Mg3Au2Ag2 (R-3m)

The starting structure is a calculated one from the Alexandria database (agm005556784).

Structure relaxed by r2SCAN in our DFT code. Relaxed separately: PBEsol (our DFT code) and the machine-learned potential MACE-MPA-0.

Computing times, on virtual CPUs of a shared AMD EPYC server
Method | k-points | One run
r2SCAN (our DFT code) | 10×10×10 | 90 s on 1 CPU
r2SCAN (VASP) | 10×10×10 | not given
PBEsol (our DFT code) | 10×10×10 | 49 s on 1 CPU
TASK (VASP) | 10×10×10 | not given
r2SCAN+SOC (our DFT code) | 10×10×10 | 2 min on 2 CPUs
HSE06 (our DFT code) | 10×10×10 | 49 s on 16 CPUs
MACE-MPA-0 | n/a | under 1 s on 1 CPU
One run is the wall time to compute the 7-atom cell from scratch, at fixed geometry with those k-points, plus any analysis of its bands, orbitals and charges, which differs between methods.

The density of states is a broadened average over interpolated bands, and can be 20% or more from the value at the Fermi level itself.

The crystal is trigonal (R-3m). Its primitive cell in fractional coordinates:
a, b, c = 4.604, 4.604, 7.26 Å; α, β, γ = 108.48°, 90°, 60°
Mg 0 0 0
Mg 0.5776 0.8447 0.2671
Mg 0.4224 0.1553 0.7329
Ag 0.8573 0.2854 0.4281
Ag 0.1427 0.7146 0.5719
Au 0.7163 0.5674 0.8511
Au 0.2837 0.4326 0.1489

At 0 K, PBEsol finds no imaginary vibration at the zone centre.

Property | r2SCAN | PBEsol | MACE-MPA-0
Formation energy (eV/atom) | −0.384 | −0.394 | −0.397
Volume per atom (Å³) | 17.72 | 17.38 | 18.26
Bulk modulus (GPa) | n/a | 86 | 67
Density of states at E_F (states/eV per atom) | 0.27 | 0.29 | n/a
Highest phonon at Γ (cm⁻¹) | n/a | 260 | 234

It has no band gap in r2SCAN. It has none in HSE06 either.